Relaxed structures: Cu4Zn4Al

In Cu4Zn4Al, one Zn atom in 12 was replaced by Au or Hg. All runs used one cell of 27 atoms, in which the atoms and the lattice relaxed.

Cu4Zn4Al (I4/mmm), relaxed in r2SCAN (VASP):
{"group": "I4/mmm", "cell": {"a": 7.828, "c": 3.762}, "sites": [["Al", "2a", 0, 0, 0], ["Cu", "8i", 0, 0.3345, 0], ["Zn", "8h", 0.1703, 0.1703, 0.5]]}

Cu4Zn4Al (I4/mmm), relaxed in PBEsol (VASP):
{"group": "I4/mmm", "cell": {"a": 7.809, "c": 3.746}, "sites": [["Al", "2a", 0, 0, 0], ["Cu", "8i", 0, 0.3347, 0], ["Zn", "8h", 0.1704, 0.1704, 0.5]]}

Au substituting for Zn in Cu4Zn4Al (I4/mmm), 1 in 12, relaxed in r2SCAN (VASP):
{"group": "Fmm2", "cell": {"a": 11.169, "b": 11.316, "c": 11.091}, "sites": [["Al", "4a", 0, 0, 0], ["Al", "8c", 0, 0.1672, 0.5001], ["Au", "4a", 0, 0, 0.6614], ["Cu", "8d", 0.1667, 0, 0.1676], ["Cu", "8d", 0.1692, 0, 0.8342], ["Cu", "16e", 0.1661, 0.1664, 0.334], ["Cu", "16e", 0.1713, 0.1697, 0.6688], ["Zn", "4a", 0, 0, 0.3295], ["Zn", "8c", 0, 0.1666, 0.1705], ["Zn", "8c", 0, 0.1668, 0.8299], ["Zn", "8d", 0.1743, 0, 0.4975], ["Zn", "16e", 0.1695, 0.1676, 0.9996]]}

Au substituting for Zn in Cu4Zn4Al (I4/mmm), 1 in 12, relaxed in PBEsol (VASP):
{"group": "Fmm2", "cell": {"a": 11.12, "b": 11.272, "c": 11.068}, "sites": [["Al", "4a", 0, 0, 0], ["Al", "8c", 0, 0.1673, 0.4999], ["Au", "4a", 0, 0, 0.3383], ["Cu", "8d", 0.1669, 0, 0.8323], ["Cu", "8d", 0.1692, 0, 0.1661], ["Cu", "16e", 0.1663, 0.1664, 0.6662], ["Cu", "16e", 0.1712, 0.1695, 0.331], ["Zn", "4a", 0, 0, 0.6709], ["Zn", "8c", 0, 0.1666, 0.8293], ["Zn", "8c", 0, 0.1668, 0.1703], ["Zn", "8d", 0.1744, 0, 0.5023], ["Zn", "16e", 0.1698, 0.1675, 0.0004]]}

Hg substituting for Zn in Cu4Zn4Al (I4/mmm), 1 in 12, relaxed in r2SCAN (VASP):
{"group": "Fmm2", "cell": {"a": 11.077, "b": 11.455, "c": 11.169}, "sites": [["Al", "4a", 0, 0, 0.9995], ["Al", "8c", 0, 0.1694, 0.5029], ["Cu", "8d", 0.1673, 0, 0.8327], ["Cu", "8d", 0.1706, 0, 0.1638], ["Cu", "16e", 0.1667, 0.1665, 0.6668], ["Cu", "16e", 0.171, 0.171, 0.332], ["Hg", "4a", 0, 0, 0.3324], ["Zn", "4a", 0, 0, 0.6707], ["Zn", "8c", 0, 0.1667, 0.8298], ["Zn", "8c", 0, 0.1695, 0.1672], ["Zn", "8d", 0.1736, 0, 0.5046], ["Zn", "16e", 0.1702, 0.1669, 0]]}

Hg substituting for Zn in Cu4Zn4Al (I4/mmm), 1 in 12, relaxed in PBEsol (VASP):
{"group": "Fmm2", "cell": {"a": 11.06, "b": 11.395, "c": 11.127}, "sites": [["Al", "4a", 0, 0, 0.9995], ["Al", "8c", 0, 0.1694, 0.5028], ["Cu", "8d", 0.1674, 0, 0.8326], ["Cu", "8d", 0.1706, 0, 0.164], ["Cu", "16e", 0.1669, 0.1665, 0.6669], ["Cu", "16e", 0.1709, 0.1708, 0.3319], ["Hg", "4a", 0, 0, 0.3324], ["Zn", "4a", 0, 0, 0.6709], ["Zn", "8c", 0, 0.1666, 0.8295], ["Zn", "8c", 0, 0.1697, 0.1676], ["Zn", "8d", 0.1738, 0, 0.5044], ["Zn", "16e", 0.1704, 0.1669, 0]]}
